Relaxed structures: TiGeO4

One point defect at a time was put into TiGeO4: O vacancy (next to 2 Ge and 1 Ti); Ge vacancy; O interstitial. The perfect cell has 24 atoms. Its lattice was held, and the atoms relaxed.

A neutral O vacancy (next to 2 Ge and 1 Ti) in TiGeO4 (P-421m), 24-atom cell, relaxed in r2SCAN (VASP):
23
Lattice="-4.4956 4.4956 0 4.4956 4.4956 0 0 -4.4956 -5.8847" pbc="T T T"
O -1.344 -1.391 -5.177
Ge 0.006 -0.006 -5.208
O 1.391 1.344 -5.177
O -3.105 1.362 -5.158
O -1.362 3.105 -5.158
Ge -0.232 4.728 -5.244
O -0.813 0.813 -3.77
O 0.799 3.697 -3.816
O 0.9 -0.9 -3.713
Ti -2.151 2.151 -3.701
Ti 2.155 2.341 -3.651
O 3.553 0.943 -3.578
Ti 0.13 -0.13 -2.244
Ti 0.022 4.474 -2.241
O 1.281 1.448 -2.113
O -1.28 2.996 -2.117
O 3.048 3.215 -2.113
O 1.5 5.775 -2.117
O -3.563 3.563 -0.813
Ge -2.283 2.283 -0.706
Ge 2.244 2.252 -0.687
O 0.889 3.607 -0.666
O -0.897 5.392 -0.735

A neutral O vacancy (next to 2 Ge and 1 Ti) in TiGeO4 (P-421m), 24-atom cell, relaxed in PBE (VASP):
23
Lattice="-4.551 4.551 0 4.551 4.551 0 0 -4.551 -5.9314" pbc="T T T"
Ge 0.004 -0.004 -5.264
Ge 4.291 0.26 -5.268
O -1.367 -1.427 -5.218
O -3.126 1.384 -5.185
O 1.427 1.367 -5.218
O -1.384 3.126 -5.185
O -0.815 0.815 -3.804
O 0.815 3.736 -3.824
O 0.917 -0.917 -3.743
Ti -2.157 2.157 -3.734
Ti 2.176 2.375 -3.668
O 3.589 0.962 -3.554
Ti 0.148 -0.148 -2.296
Ti 0.024 4.527 -2.268
O 1.289 1.465 -2.137
O -1.294 3.026 -2.136
O 3.086 3.262 -2.137
O 1.525 5.845 -2.136
O -3.624 3.624 -0.839
Ge -2.345 2.345 -0.724
Ge 2.274 2.277 -0.691
O 0.897 3.654 -0.677
O -0.902 5.453 -0.749

A neutral Ge vacancy in TiGeO4 (P-421m), 24-atom cell, spin-polarized, relaxed in PBE (VASP):
23
Lattice="-4.551 4.551 0 4.551 4.551 0 0 -4.551 -5.9314" pbc="T T T"
O -1.425 3.186 -5.256
O -3.212 1.383 -5.223
Ge -0.059 4.527 -5.199
Ge -0.036 -0.017 -5.143
O -1.346 -1.304 -5.011
O 1.259 1.273 -5.045
Ti 2.177 2.235 -3.85
O 0.87 -0.918 -3.722
O -0.921 0.852 -3.697
O 3.656 0.897 -3.743
O 0.858 3.7 -3.744
Ti -2.275 2.206 -3.646
O -1.237 3.356 -2.582
O 1.366 5.979 -2.288
O 1.362 1.39 -2.159
Ti 0.097 -0.186 -2.121
O 3.12 3.153 -2.137
Ti 0.091 4.697 -2.1
O -0.866 0.944 -0.688
Ge 2.232 2.277 -0.734
O 0.841 3.645 -0.688
O -0.94 5.436 -0.674
O -3.681 3.682 -0.644

A neutral O interstitial in TiGeO4 (P-421m), 24-atom cell, relaxed in r2SCAN (VASP):
25
Lattice="-4.4956 4.4956 0 4.4956 4.4956 0 0 -4.4956 -5.8847" pbc="T T T"
Ge 0.148 4.416 -5.296
O -1.478 -1.325 -5.203
Ge -0.083 -0.037 -5.174
O -3.089 1.323 -5.202
O 1.314 1.32 -5.167
O -1.346 3.127 -5.201
O 3.911 1.132 -3.985
O -0.91 0.845 -3.767
O 0.786 3.595 -3.759
O 0.773 -0.922 -3.725
Ti 2.181 2.227 -3.672
Ti -2.218 2.405 -3.665
O -1.562 4.9 -3.226
Ti -0.13 0.091 -2.236
O 3.033 3.066 -2.171
Ti 0.047 4.468 -2.16
O 1.387 5.809 -2.164
O 1.153 1.488 -2.089
O -1.321 2.905 -2.082
O -3.604 3.543 -0.821
O -0.945 0.781 -0.668
Ge -2.287 2.167 -0.701
Ge 2.22 2.213 -0.711
O 0.859 3.607 -0.659
O -0.91 5.37 -0.722

A neutral O interstitial in TiGeO4 (P-421m), 24-atom cell, relaxed in PBE (VASP):
25
Lattice="-4.551 4.551 0 4.551 4.551 0 0 -4.551 -5.9314" pbc="T T T"
Ge 0.161 4.465 -5.338
O -1.505 -1.345 -5.242
Ge -0.078 -0.037 -5.212
O -3.122 1.339 -5.239
O 1.338 1.338 -5.197
O -1.374 3.155 -5.232
O 3.967 1.147 -4.016
O -0.921 0.846 -3.789
O 0.796 3.636 -3.78
O 0.789 -0.932 -3.748
Ti 2.23 2.27 -3.705
Ti -2.254 2.452 -3.697
O -1.566 4.986 -3.237
Ti -0.135 0.122 -2.254
O 3.062 3.098 -2.195
Ti 0.061 4.525 -2.178
O 1.396 5.876 -2.185
O 1.165 1.498 -2.112
O -1.356 2.939 -2.111
O -3.661 3.585 -0.835
O -0.956 0.779 -0.679
Ge -2.33 2.193 -0.711
Ge 2.251 2.225 -0.721
O 0.859 3.651 -0.674
O -0.913 5.427 -0.731
